Relaxed structures from a DFT study of Li on Si's site in Si2ON2 (Cmc21)

They can include metastable forms and reference structures, such as a clean host or a free molecule. Learned potentials proposed many of the starting structures, and made any amorphous part.

A periodic cell (LiN32O16Si31, charge +3), relaxed in DD-RSH-CAM:
80
Lattice="8.8846 -5.5009 0 -8.8846 -5.5009 0 0 -5.5009 -9.712" pbc="T T T"
Si -2.882 -12.951 -9.709
O 4.488 -12.453 -9.688
Si 7.372 -10.105 -9.7
O -4.464 -12.638 -9.551
Si 1.502 -10.153 -9.607
O -0.04 -9.869 -9.616
O -0.053 -15.116 -9.497
N -6.82 -11.642 -9.126
N -2.581 -14.44 -8.953
N -1.966 -11.683 -8.964
N 6.952 -11.638 -8.965
N -2.482 -8.884 -8.985
N 1.958 -11.666 -8.896
N 2.432 -8.933 -8.872
Si -1.575 -11.833 -7.288
Si 6.002 -9.064 -7.284
Si -2.763 -9.039 -7.312
Si -1.552 -6.277 -7.318
Si 1.604 -6.294 -7.334
Si 1.584 -11.832 -7.22
O -4.399 -9.336 -7.201
Si 2.874 -9.089 -7.207
O 0.05 -6.538 -7.186
O 0.016 -12.111 -7.096
O 4.431 -9.339 -7.011
Si -5.87 -9.097 -6.827
N -2.482 -13.064 -6.521
N -6.872 -10.351 -6.487
N -1.944 -10.318 -6.538
N 6.911 -10.315 -6.523
N -2.418 -7.56 -6.531
N 2.442 -7.57 -6.507
N 2.476 -13.089 -6.421
N 2.011 -10.367 -6.434
Si -1.554 -10.205 -4.862
Si -2.812 -7.446 -4.861
Si 6.003 -7.427 -4.857
Si -1.613 -4.673 -4.863
Si 1.585 -10.224 -4.773
Si 2.855 -7.474 -4.821
Si 1.509 -4.725 -4.818
Si -5.981 -7.431 -4.73
O 0.022 -9.979 -4.614
O -4.407 -7.238 -4.627
O 4.413 -7.166 -4.62
O -0.026 -4.402 -4.628
N -1.972 -11.686 -4.096
N -6.389 -9.017 -4.073
N -2.412 -8.931 -4.102
N 6.382 -8.93 -4.099
N -1.962 -6.178 -4.092
N 1.915 -6.221 -4.07
N 2.038 -11.696 -3.952
N 2.434 -8.961 -3.968
Si 1.493 -6.445 -2.46
Si -2.79 -9.098 -2.439
Si -1.646 -6.314 -2.426
Si 7.33 -6.3 -2.434
Si 2.976 -3.742 -2.428
Si -2.853 -3.547 -2.435
Si 2.904 -9.12 -2.311
Si -7.299 -6.498 -2.335
O 0.026 -12.079 -2.174
O -4.364 -9.435 -2.232
O 4.457 -9.292 -2.126
O -0.046 -6.593 -2.098
N -1.937 -10.331 -1.665
N -6.459 -7.819 -1.651
N -2.466 -7.594 -1.66
N 6.47 -7.574 -1.688
N -2.018 -4.83 -1.677
N 2.338 -7.668 -1.576
N 2.26 -5.126 -1.468
N -6.666 -5.083 -1.374
Li 0.375 -8.042 -0.392
Si 3.032 -6.622 -0.421
N -6.695 -5.021 -0.082
Si -1.635 -4.675 -0.027
Si 2.913 -2.067 -0.045
Si -2.79 -1.859 -0.044

A periodic cell (LiN32O16Si31, charge +2, net moment 1 μB), relaxed in DD-RSH-CAM:
80
Lattice="8.8846 -5.5009 0 -8.8846 -5.5009 0 0 -5.5009 -9.712" pbc="T T T"
Si -1.51 -10.188 -9.658
Si 7.277 -10.115 -9.65
Si -2.768 -7.435 -9.669
O -0.171 -15.043 -9.577
Si -2.834 -12.914 -9.627
O 4.509 -12.698 -9.509
O -4.436 -12.569 -9.539
O 0.078 -9.961 -9.438
N -6.232 -9.158 -9.2
N 1.906 -11.902 -9.013
N 2.67 -9.167 -9.007
N -1.903 -11.697 -8.896
N 6.932 -11.658 -8.897
N -2.383 -8.932 -8.899
N 6.231 -8.934 -8.89
Si 1.562 -11.935 -7.291
Si -6.002 -9.224 -7.337
Si 2.907 -9.187 -7.265
Si -2.843 -9.091 -7.253
Si 1.533 -6.474 -7.314
Si -1.578 -11.841 -7.204
O -4.43 -9.403 -7.173
Si 5.996 -9.094 -7.21
Si -1.587 -6.337 -7.24
O -0.005 -12.156 -7.056
O -0.028 -6.676 -7.004
O 4.445 -9.416 -6.923
N -6.885 -10.457 -6.59
N -6.436 -7.711 -6.57
N -2.476 -13.092 -6.467
N 1.979 -10.446 -6.528
N -1.996 -10.348 -6.453
N 6.915 -10.346 -6.476
N 2.446 -7.71 -6.523
N -2.491 -7.6 -6.47
Si -6.039 -7.471 -4.873
Si 2.879 -7.529 -4.878
Si 1.579 -4.781 -4.932
Si 1.537 -10.257 -4.848
Si -1.618 -10.188 -4.785
Si 6.032 -7.46 -4.8
Si -2.902 -7.444 -4.815
Si -1.554 -4.712 -4.83
O -0.027 -9.916 -4.628
O -4.483 -7.162 -4.64
O 4.438 -7.246 -4.604
O 0.034 -4.482 -4.649
N -6.387 -9.02 -4.156
N 2.47 -9.02 -4.078
N 1.96 -6.264 -4.144
N -1.993 -11.686 -4.03
N 1.96 -11.723 -4.006
N -2.582 -8.953 -3.998
N 6.5 -8.938 -4.045
N -1.975 -6.207 -4.042
Si 3.012 -9.051 -2.472
Si 1.57 -6.395 -2.498
Si 2.705 -3.622 -2.503
Si -1.56 -6.344 -2.392
Si 7.283 -6.268 -2.363
Si -2.743 -3.577 -2.387
Si -2.919 -9.047 -2.313
Si -7.314 -6.301 -2.3
O 4.552 -9.327 -2.207
O 0 -11.818 -2.12
O 0.019 -6.727 -2.125
O -4.612 -9.056 -1.816
N 2.528 -7.593 -1.729
N 1.942 -4.914 -1.708
N -2.179 -10.361 -1.579
N -6.556 -7.667 -1.638
N -2.428 -7.579 -1.576
N 6.536 -7.606 -1.605
N -1.885 -4.847 -1.613
N 2.257 -10.299 -1.437
Si 3.377 -2.58 -0.385
Li 0.099 -7.849 -0.255
Si 2.987 -7.486 -0.105
N -6.622 -4.708 -0.141
Si 1.601 -4.83 -0.019

A periodic cell (LiN32O16Si31, charge +1), relaxed in DD-RSH-CAM:
80
Lattice="8.8846 -5.5009 0 -8.8846 -5.5009 0 0 -5.5009 -9.712" pbc="T T T"
Si -3.016 -12.947 -9.674
Si 1.597 -10.314 -9.67
Si -1.549 -10.234 -9.691
Si 7.263 -10.082 -9.705
O -0.197 -14.984 -9.555
O 4.53 -12.683 -9.529
O -4.573 -12.567 -9.417
O 0.033 -10.054 -9.438
Si 2.748 -7.516 -9.445
N -6.213 -9.127 -9.179
N 1.937 -11.89 -8.959
N -1.987 -11.743 -8.95
N 6.955 -11.649 -8.968
N 2.531 -9.14 -8.86
N 6.169 -8.955 -8.933
N -2.379 -8.935 -8.948
Si 1.685 -6.544 -7.417
Si 1.555 -11.977 -7.255
Si -1.611 -11.874 -7.267
Si -5.966 -9.227 -7.321
Si -2.791 -9.077 -7.292
Si 5.981 -9.128 -7.251
Si -1.496 -6.326 -7.329
O -4.384 -9.343 -7.177
Si 2.893 -9.259 -7.184
O 0.085 -6.648 -7.238
O -0.03 -12.195 -7.125
O 4.449 -9.488 -6.895
N -6.785 -10.516 -6.601
N -2.504 -13.115 -6.502
N -1.962 -10.364 -6.509
N 6.96 -10.356 -6.532
N -6.46 -7.756 -6.525
N 2.449 -7.763 -6.458
N -2.381 -7.592 -6.526
N 1.999 -10.524 -6.447
Si -2.841 -7.454 -4.876
Si 1.624 -4.776 -4.918
Si -1.531 -4.723 -4.874
Si 1.583 -10.298 -4.789
Si -1.572 -10.21 -4.838
Si -6.014 -7.511 -4.828
Si 2.871 -7.526 -4.832
Si 6.032 -7.471 -4.83
O -4.436 -7.217 -4.722
O 0.056 -4.502 -4.728
O 0.016 -9.982 -4.631
O 4.444 -7.258 -4.592
N -1.973 -11.7 -4.074
N -6.45 -8.987 -4.06
N 6.509 -8.954 -4.084
N -2.466 -8.942 -4.081
N 1.973 -6.251 -4.099
N -1.956 -6.206 -4.076
N 2.469 -9.02 -4.037
N 2.041 -11.734 -3.936
Si -2.93 -9.067 -2.422
Si 3.01 -9.023 -2.439
Si -1.59 -6.364 -2.407
Si 1.568 -6.347 -2.447
Si 7.307 -6.258 -2.401
Si -2.74 -3.576 -2.422
Si 2.79 -3.571 -2.359
Si -7.283 -6.325 -2.253
O 4.555 -9.307 -2.211
O -4.515 -9.243 -2.209
O 0.022 -11.827 -2.143
O 0.003 -6.705 -2.114
N 2.529 -7.566 -1.703
N 6.546 -7.599 -1.653
N -2.117 -10.334 -1.646
N -2.524 -7.576 -1.623
N -1.908 -4.855 -1.648
N 1.959 -4.885 -1.632
N 2.248 -10.263 -1.412
N -6.565 -7.628 -1.446
Li -0.024 -7.754 -0.114
Si 2.996 -7.453 -0.084
N -6.627 -4.661 -0.124
Si -2.753 -1.928 -0.003

A periodic cell (LiN32O16Si31, net moment 3 μB), relaxed in DD-RSH-CAM:
80
Lattice="8.8846 -5.5009 0 -8.8846 -5.5009 0 0 -5.5009 -9.712" pbc="T T T"
Si -2.896 -12.92 -9.699
Si -1.581 -10.185 -9.698
Si 7.299 -10.123 -9.654
O 4.468 -12.644 -9.593
O -4.474 -12.588 -9.522
O 0.001 -9.931 -9.503
O -0.134 -15.293 -9.282
N 1.963 -11.712 -8.956
N 2.492 -8.988 -8.961
N -2.624 -14.418 -8.943
N 2.642 -14.377 -8.904
N -1.998 -11.669 -8.931
N 6.854 -11.657 -8.929
N -2.451 -8.915 -8.937
N 2.005 -6.292 -8.911
Si -1.576 -11.821 -7.275
Si 1.571 -11.843 -7.284
Si -2.829 -9.058 -7.27
Si 2.849 -9.08 -7.274
Si 5.98 -9.054 -7.272
Si -1.589 -6.288 -7.297
Si -5.973 -9.071 -7.225
Si 1.556 -6.324 -7.249
O -0.001 -12.095 -7.081
O -4.405 -9.35 -7.055
O -0.01 -6.585 -7.095
O 4.411 -9.319 -7.007
N -2.469 -13.065 -6.505
N 2.456 -13.093 -6.506
N -6.873 -10.341 -6.512
N -1.952 -10.319 -6.506
N 1.966 -10.345 -6.529
N 6.874 -10.314 -6.511
N -2.446 -7.566 -6.507
N 2.438 -7.59 -6.506
Si 1.584 -10.201 -4.865
Si -6.015 -7.453 -4.86
Si -2.858 -7.427 -4.85
Si 2.874 -7.436 -4.867
Si -1.589 -4.675 -4.861
Si 1.57 -4.696 -4.857
Si -1.564 -10.171 -4.841
Si 6.026 -7.417 -4.843
O -4.443 -7.186 -4.653
O -0.003 -4.43 -4.671
O 0.017 -9.916 -4.63
O 4.444 -7.162 -4.641
N -1.984 -11.657 -4.074
N 1.951 -11.723 -4.136
N -6.421 -8.947 -4.096
N -2.445 -8.911 -4.076
N 2.487 -8.935 -4.117
N 6.441 -8.909 -4.08
N -1.998 -6.158 -4.079
N 1.972 -6.191 -4.099
Si 2.923 -9.041 -2.476
Si -7.311 -6.375 -2.477
Si -2.858 -9.066 -2.412
Si -1.593 -6.318 -2.42
Si 1.557 -6.337 -2.444
Si 7.308 -6.281 -2.407
Si -2.825 -3.554 -2.419
Si 2.871 -3.606 -2.442
O 0.009 -12.035 -2.232
O -4.442 -9.34 -2.23
O 4.475 -9.317 -2.208
O -0.015 -6.589 -2.235
N 2.084 -10.377 -1.793
N -6.435 -7.61 -1.675
N -2.488 -7.561 -1.651
N 2.454 -7.59 -1.684
N 6.47 -7.574 -1.654
N 1.979 -4.854 -1.667
N -1.99 -10.311 -1.637
N -1.971 -4.823 -1.649
Si 2.904 -7.393 -0.035
Si 1.567 -4.717 -0.007
Li -7.422 -4.64 -0.022
Si 2.889 -2.013 -0.022
Si -2.835 -1.915 -0.001

A periodic cell (LiN32O16Si31, charge -1, net moment 2 μB), relaxed in DD-RSH-CAM:
80
Lattice="8.8846 -5.5009 0 -8.8846 -5.5009 0 0 -5.5009 -9.712" pbc="T T T"
Li 1.451 -15.529 -9.684
Si 2.911 -12.978 -9.698
Si -2.906 -12.922 -9.701
Si -1.589 -10.177 -9.692
Si 7.271 -10.134 -9.658
O 4.467 -12.518 -9.65
O -4.481 -12.571 -9.539
O -0.003 -9.924 -9.5
O -0.179 -15.272 -9.287
N 1.972 -11.706 -8.957
N 2.488 -8.975 -8.958
N 6.219 -8.929 -8.951
N -6.904 -11.777 -8.923
N -1.996 -11.676 -8.933
N 6.859 -11.67 -8.932
N -6.16 -8.899 -8.919
N -2.487 -8.917 -8.933
Si 1.582 -11.865 -7.298
Si -1.566 -11.828 -7.277
Si -5.947 -9.063 -7.32
Si -2.848 -9.06 -7.252
Si 2.839 -9.08 -7.271
Si 5.97 -9.06 -7.275
Si -1.577 -6.29 -7.303
Si 1.572 -6.301 -7.257
O 0.002 -12.11 -7.078
O 0 -6.572 -7.096
O 4.404 -9.319 -6.988
O -4.388 -9.339 -6.913
N -2.47 -13.071 -6.509
N 2.474 -13.093 -6.509
N -6.845 -10.338 -6.52
N -1.934 -10.322 -6.514
N 1.958 -10.349 -6.533
N 6.871 -10.317 -6.512
N -2.423 -7.565 -6.502
N 2.431 -7.589 -6.505
Si 1.589 -10.21 -4.866
Si -6.007 -7.463 -4.874
Si -2.854 -7.431 -4.851
Si 2.866 -7.442 -4.864
Si -1.573 -4.681 -4.865
Si 1.594 -4.698 -4.878
Si -1.56 -10.181 -4.846
Si 6.025 -7.427 -4.847
O 0.011 -4.439 -4.688
O 0.018 -9.931 -4.621
O -4.434 -7.184 -4.639
O 4.444 -7.18 -4.646
N -1.99 -11.665 -4.078
N 1.959 -11.729 -4.136
N -6.423 -8.947 -4.093
N -2.438 -8.918 -4.076
N 2.481 -8.94 -4.113
N 6.453 -8.916 -4.082
N -1.988 -6.163 -4.078
N 1.984 -6.187 -4.093
Si 2.911 -9.043 -2.457
Si -7.312 -6.365 -2.475
Si -2.864 -9.07 -2.415
Si -1.58 -6.322 -2.417
Si 1.578 -6.343 -2.431
Si 7.3 -6.293 -2.408
Si -2.831 -3.563 -2.421
Si 2.86 -3.597 -2.441
O 0.002 -12.043 -2.251
O -4.449 -9.325 -2.236
O 4.473 -9.337 -2.236
O -0.004 -6.588 -2.236
N 2.046 -10.366 -1.785
N -6.443 -7.603 -1.671
N -2.478 -7.569 -1.65
N 2.466 -7.591 -1.68
N 6.472 -7.59 -1.654
N 1.972 -4.843 -1.668
N -2.015 -10.327 -1.641
N -1.974 -4.83 -1.647
Si 1.574 -4.727 0.001
Si 2.874 -1.99 -0.017
Si -2.876 -1.908 -0.002

A periodic cell (LiN32O16Si31, charge -3), relaxed in DD-RSH-CAM:
80
Lattice="8.8846 -5.5009 0 -8.8846 -5.5009 0 0 -5.5009 -9.712" pbc="T T T"
Si 2.918 -12.977 -9.703
Si -2.938 -12.928 -9.706
Si -1.584 -10.178 -9.697
Si 1.599 -10.218 -9.701
Li -7.395 -10.116 -9.707
Si 7.309 -10.115 -9.655
Si -2.86 -7.39 -9.709
Si 2.796 -7.422 -9.699
O -4.49 -12.602 -9.563
O 4.485 -12.489 -9.616
O 0.001 -9.938 -9.506
O -0.164 -15.165 -9.296
N 1.975 -11.708 -8.954
N 2.53 -9.003 -8.961
N 6.216 -8.936 -8.951
N -2.007 -11.675 -8.941
N 6.91 -11.666 -8.925
N -6.143 -8.884 -8.919
N -2.478 -8.912 -8.935
N 1.878 -6.341 -8.923
Si 1.596 -11.863 -7.295
Si -1.565 -11.825 -7.288
Si -5.962 -9.083 -7.325
Si -2.854 -9.057 -7.257
Si 2.83 -9.074 -7.276
Si 5.96 -9.056 -7.277
Si -1.555 -6.283 -7.28
Si 1.569 -6.312 -7.339
O 0.003 -12.1 -7.092
O 4.404 -9.311 -6.971
O -0.011 -6.529 -6.952
O -4.387 -9.342 -6.911
N -2.461 -13.068 -6.511
N 2.466 -13.104 -6.506
N 1.97 -10.358 -6.522
N -6.849 -10.346 -6.521
N -1.936 -10.32 -6.518
N 6.854 -10.309 -6.505
N -2.435 -7.561 -6.505
N 2.414 -7.599 -6.505
Si -6.029 -7.473 -4.864
Si 2.861 -7.457 -4.875
Si -2.861 -7.432 -4.851
Si -1.573 -4.674 -4.862
Si 1.6 -4.714 -4.888
Si -1.546 -10.181 -4.849
Si 1.614 -10.216 -4.838
Si 6.021 -7.418 -4.849
O 0.025 -9.929 -4.65
O 4.447 -7.153 -4.674
O 0.009 -4.441 -4.679
O -4.439 -7.204 -4.645
N -1.991 -11.657 -4.08
N 1.957 -11.743 -4.138
N -6.418 -8.965 -4.091
N -2.424 -8.915 -4.08
N 2.514 -8.942 -4.124
N 6.456 -8.904 -4.081
N -2.001 -6.158 -4.076
N 1.983 -6.198 -4.092
Si -2.857 -9.081 -2.417
Si 2.843 -9.114 -2.417
Si -7.292 -6.295 -2.427
Si -1.579 -6.32 -2.415
Si 1.599 -6.347 -2.425
Si 7.334 -6.307 -2.409
Si -2.857 -3.551 -2.418
Si 2.853 -3.577 -2.423
O 0.001 -12.146 -2.288
O -4.439 -9.344 -2.259
O 4.466 -9.295 -2.25
O -0.001 -6.572 -2.248
N 1.964 -10.337 -1.838
N -6.441 -7.611 -1.675
N -2.47 -7.576 -1.653
N 2.49 -7.575 -1.678
N -1.981 -4.825 -1.65
N 1.978 -4.847 -1.662
N -1.993 -10.332 -1.641
N 6.467 -7.581 -1.648

A periodic cell (LiN32O16Si31, charge -2, net moment 1 μB), relaxed in DD-RSH-CAM:
80
Lattice="8.8846 -5.5009 0 -8.8846 -5.5009 0 0 -5.5009 -9.712" pbc="T T T"
Si 2.91 -12.986 -9.703
Si -2.914 -12.92 -9.705
Si -1.59 -10.176 -9.699
Si 1.58 -10.229 -9.709
Si 7.283 -10.127 -9.658
O 4.47 -12.512 -9.612
O -4.483 -12.567 -9.535
O -0.004 -9.932 -9.503
O -0.187 -15.218 -9.254
N 2.481 -8.966 -8.955
N 6.204 -8.932 -8.957
N -2.001 -11.674 -8.937
N 1.978 -11.704 -8.949
N 6.883 -11.673 -8.935
N -6.163 -8.905 -8.916
N -2.483 -8.915 -8.933
N 1.953 -6.291 -8.918
Si 1.59 -11.857 -7.29
Si -1.564 -11.823 -7.283
Si -5.952 -9.061 -7.319
Si -2.847 -9.057 -7.254
Si 2.831 -9.075 -7.268
Si 5.966 -9.057 -7.278
Si -1.57 -6.286 -7.3
Si 1.579 -6.303 -7.247
O 0.003 -12.1 -7.088
O 0.003 -6.562 -7.067
O 4.402 -9.312 -6.99
O -4.387 -9.328 -6.911
N -2.462 -13.07 -6.514
N 2.469 -13.096 -6.505
N -6.835 -10.342 -6.512
N -1.936 -10.321 -6.516
N 1.961 -10.345 -6.526
N 6.867 -10.314 -6.513
N -2.42 -7.562 -6.504
N 2.436 -7.587 -6.496
Si -6.02 -7.46 -4.864
Si -2.856 -7.431 -4.852
Si -1.573 -4.676 -4.864
Si 1.604 -4.705 -4.869
Si -1.549 -10.177 -4.847
Si 1.604 -10.211 -4.839
Si 2.881 -7.456 -4.849
Si 6.035 -7.418 -4.849
O 4.459 -7.153 -4.666
O 0.014 -4.451 -4.698
O 0.022 -9.917 -4.646
O -4.435 -7.194 -4.648
N -1.98 -11.658 -4.079
N 1.952 -11.739 -4.139
N -6.413 -8.956 -4.092
N -2.432 -8.915 -4.077
N 2.513 -8.944 -4.125
N 6.461 -8.907 -4.084
N -1.994 -6.158 -4.079
N 1.988 -6.195 -4.089
Si -2.856 -9.079 -2.415
Si 2.85 -9.121 -2.419
Si 1.594 -6.357 -2.42
Si -7.3 -6.291 -2.439
Si -1.58 -6.317 -2.417
Si 7.332 -6.31 -2.408
Si -2.855 -3.554 -2.423
Si 2.856 -3.592 -2.433
O 0.003 -12.147 -2.266
O 4.467 -9.3 -2.253
O -4.442 -9.333 -2.241
O -0.003 -6.575 -2.244
N 1.979 -10.35 -1.826
N -6.448 -7.618 -1.674
N -2.477 -7.57 -1.653
N 2.478 -7.59 -1.674
N 6.46 -7.582 -1.653
N 1.98 -4.851 -1.662
N -1.979 -4.824 -1.65
N -1.99 -10.331 -1.644
Li 1.431 -10.02 -0.049
Si 2.866 -1.979 -0.036
Si -2.874 -1.903 -0.005
